Relaxed structures: Ag3Sb

Biaxial strain was applied to Ag3Sb in the (001) plane. Positive strain is tensile. The atoms and the rest of the lattice relaxed, so that the only stress is the imposed one.

Ag3Sb (Pmm2), -0.5% biaxial strain in the (001) plane, relaxed in PBEsol (VASP):
{"group": "Pmm2", "cell": {"a": 3.137, "b": 4.66, "c": 5.136}, "sites": [["Ag", "1b", 0, 0.5, 0.3496], ["Ag", "1c", 0.5, 0, 0.499], ["Ag", "1d", 0.5, 0.5, 0.8263], ["Sb", "1a", 0, 0, 0.0051]]}

Ag3Sb (Pmm2), +0.5% biaxial strain in the (001) plane, relaxed in PBEsol (VASP):
{"group": "Pmm2", "cell": {"a": 3.169, "b": 4.707, "c": 5.072}, "sites": [["Ag", "1b", 0, 0.5, 0.3497], ["Ag", "1c", 0.5, 0, 0.4985], ["Ag", "1d", 0.5, 0.5, 0.8288], ["Sb", "1a", 0, 0, 0.0031]]}

Ag3Sb (Pmm2), +1% biaxial strain in the (001) plane, relaxed in PBEsol (VASP):
{"group": "Pmm2", "cell": {"a": 3.184, "b": 4.73, "c": 5.04}, "sites": [["Ag", "1b", 0, 0.5, 0.3498], ["Ag", "1c", 0.5, 0, 0.4982], ["Ag", "1d", 0.5, 0.5, 0.8299], ["Sb", "1a", 0, 0, 0.0021]]}

Ag3Sb (Pmm2), +1% biaxial strain in the (001) plane, other dimensions held, relaxed in PBEsol (VASP):
{"group": "Pmm2", "cell": {"a": 3.184, "b": 4.73, "c": 5.103}, "sites": [["Ag", "1b", 0, 0.5, 0.3502], ["Ag", "1c", 0.5, 0, 0.4985], ["Ag", "1d", 0.5, 0.5, 0.8278], ["Sb", "1a", 0, 0, 0.0034]]}
